Relaxed structures: La2CuZnSi2

In La2CuZnSi2, a fraction x of the Zn atoms was replaced by Li. Every composition used one cell of 12 atoms with 2 of these sites, and the atoms and the lattice relaxed.

La2CuZnSi2 (Amm2), relaxed in r2SCAN (our DFT code):
{"group": "Amm2", "cell": {"a": 8.677, "b": 4.198, "c": 7.272}, "sites": [["Cu", "2a", 0, 0, 0.3333], ["La", "4c", 0.24, 0, 0], ["Si", "2a", 0, 0, 0.6665], ["Si", "2b", 0.5, 0, 0.3333], ["Zn", "2b", 0.5, 0, 0.6668]]}

La2CuZnSi2 (Amm2), relaxed in PBEsol (our DFT code):
{"group": "Amm2", "cell": {"a": 8.462, "b": 4.17, "c": 7.227}, "sites": [["Cu", "2a", 0, 0, 0.3334], ["La", "4c", 0.2404, 0, 0], ["Si", "2a", 0, 0, 0.6665], ["Si", "2b", 0.5, 0, 0.3333], ["Zn", "2b", 0.5, 0, 0.6667]]}

La2CuZnSi2 (Amm2), relaxed in BEEF-vdW (VASP):
{"group": "Amm2", "cell": {"a": 8.52, "b": 4.253, "c": 7.373}, "sites": [["Cu", "2a", 0, 0, 0.3334], ["La", "4c", 0.2395, 0, 0], ["Si", "2a", 0, 0, 0.6665], ["Si", "2b", 0.5, 0, 0.3334], ["Zn", "2b", 0.5, 0, 0.6667]]}

La2CuZnSi2 (Amm2), relaxed in HSE06 (our DFT code):
{"group": "Amm2", "cell": {"a": 8.518, "b": 4.241, "c": 7.351}, "sites": [["Cu", "2a", 0, 0, 0.3334], ["La", "4c", 0.2391, 0, 0], ["Si", "2a", 0, 0, 0.6665], ["Si", "2b", 0.5, 0, 0.3334], ["Zn", "2b", 0.5, 0, 0.6667]]}

La2CuZnSi2 (Amm2), relaxed in HSEsol (our DFT code):
{"group": "Amm2", "cell": {"a": 8.434, "b": 4.204, "c": 7.288}, "sites": [["Cu", "2a", 0, 0, 0.3334], ["La", "4c", 0.2393, 0, 0], ["Si", "2a", 0, 0, 0.6666], ["Si", "2b", 0.5, 0, 0.3334], ["Zn", "2b", 0.5, 0, 0.6667]]}

La4Cu2LiZnSi4 (Imm2), relaxed in PBEsol (our DFT code):
{"group": "Imm2", "cell": {"a": 4.264, "b": 16.18, "c": 7.406}, "sites": [["Cu", "4d", 0, 0.2507, 0.6664], ["La", "4d", 0, 0.1288, 0.999], ["La", "4d", 0, 0.3717, 0.0011], ["Li", "2a", 0, 0, 0.332], ["Si", "2a", 0, 0, 0.6705], ["Si", "2b", 0, 0.5, 0.6619], ["Si", "4d", 0, 0.2473, 0.3334], ["Zn", "2b", 0, 0.5, 0.3357]]}

La4Cu2LiZnSi4 (Imm2), relaxed in BEEF-vdW (VASP):
{"group": "Imm2", "cell": {"a": 4.34, "b": 16.329, "c": 7.528}, "sites": [["Cu", "4d", 0, 0.2504, 0.6666], ["La", "4d", 0, 0.1282, 0.0001], ["La", "4d", 0, 0.3719, 0.0001], ["Li", "2a", 0, 0, 0.3309], ["Si", "2a", 0, 0, 0.6676], ["Si", "2b", 0, 0.5, 0.6646], ["Si", "4d", 0, 0.2478, 0.3335], ["Zn", "2b", 0, 0.5, 0.3363]]}

La4Cu2LiZnSi4 (Imm2), relaxed in HSE06 (our DFT code):
{"group": "Imm2", "cell": {"a": 4.333, "b": 16.288, "c": 7.524}, "sites": [["Cu", "4d", 0, 0.2509, 0.6666], ["La", "4d", 0, 0.1284, 0.0005], ["La", "4d", 0, 0.3715, 0.9997], ["Li", "2a", 0, 0, 0.3318], ["Si", "2a", 0, 0, 0.6696], ["Si", "2b", 0, 0.5, 0.6625], ["Si", "4d", 0, 0.2472, 0.3334], ["Zn", "2b", 0, 0.5, 0.3358]]}

La4Cu2LiZnSi4 (Imm2), relaxed in HSEsol (our DFT code):
{"group": "Imm2", "cell": {"a": 4.299, "b": 16.108, "c": 7.467}, "sites": [["Cu", "4d", 0, 0.2508, 0.6666], ["La", "4d", 0, 0.1285, 0.0003], ["La", "4d", 0, 0.3715, 0.9999], ["Li", "2a", 0, 0, 0.3319], ["Si", "2a", 0, 0, 0.6701], ["Si", "2b", 0, 0.5, 0.6621], ["Si", "4d", 0, 0.2474, 0.3333], ["Zn", "2b", 0, 0.5, 0.3357]]}

La2CuLiSi2 (Amm2), relaxed in r2SCAN (our DFT code):
{"group": "Amm2", "cell": {"a": 8.075, "b": 4.373, "c": 7.573}, "sites": [["Cu", "2a", 0, 0, 0.6666], ["La", "4c", 0.2469, 0, 0.9999], ["Li", "2b", 0.5, 0, 0.3334], ["Si", "2a", 0, 0, 0.3334], ["Si", "2b", 0.5, 0, 0.6668]]}

La2CuLiSi2 (Amm2), relaxed in PBEsol (our DFT code):
{"group": "Amm2", "cell": {"a": 7.871, "b": 4.34, "c": 7.513}, "sites": [["Cu", "2a", 0, 0, 0.6667], ["La", "4c", 0.246, 0, 0.9999], ["Li", "2b", 0.5, 0, 0.3333], ["Si", "2a", 0, 0, 0.3334], ["Si", "2b", 0.5, 0, 0.6668]]}

La2CuLiSi2 (Amm2), relaxed in BEEF-vdW (VASP):
{"group": "Amm2", "cell": {"a": 8.001, "b": 4.392, "c": 7.605}, "sites": [["Cu", "2a", 0, 0, 0.6666], ["La", "4c", 0.2474, 0, 0.9999], ["Li", "2b", 0.5, 0, 0.3335], ["Si", "2a", 0, 0, 0.3333], ["Si", "2b", 0.5, 0, 0.6668]]}
